Relaxed structures: TiNbVN3

The Ti and V atoms of TiNbVN3 were arranged in different patterns on the sites that they share. All patterns used one cell of 12 atoms with 4 of these sites, and the atoms and the lattice relaxed.

TiNbVN3 (C2), spin-polarized, relaxed in PBE (GPAW):
{"group": "C2", "cell": {"a": 5.233, "b": 9.106, "c": 3.007, "beta": 125.04}, "sites": [["N", "2a", 0, 0.343, 0], ["N", "2a", 0, 0.6654, 0], ["N", "2a", 0, 0.9943, 0], ["Nb", "2b", 0, 0.1721, 0.5], ["Ti", "2b", 0, 0.4983, 0.5], ["V", "2b", 0, 0.8268, 0.5]]}
